Relaxed structures: AuIn4

In AuIn4, a fraction x of the Au atoms was replaced by Pd. Every composition used one cell of 10 atoms with 2 of these sites, and the atoms and the lattice relaxed.

PdAuIn8 (C222), relaxed in PBE (Quantum ESPRESSO):
{"group": "C222", "cell": {"a": 6.415, "b": 12.196, "c": 6.442}, "sites": [["Au", "2d", 0, 0, 0.5], ["In", "8l", 0.1718, 0.3677, 0.3169], ["In", "8l", 0.1825, 0.1299, 0.8272], ["Pd", "2b", 0, 0.5, 0]]}
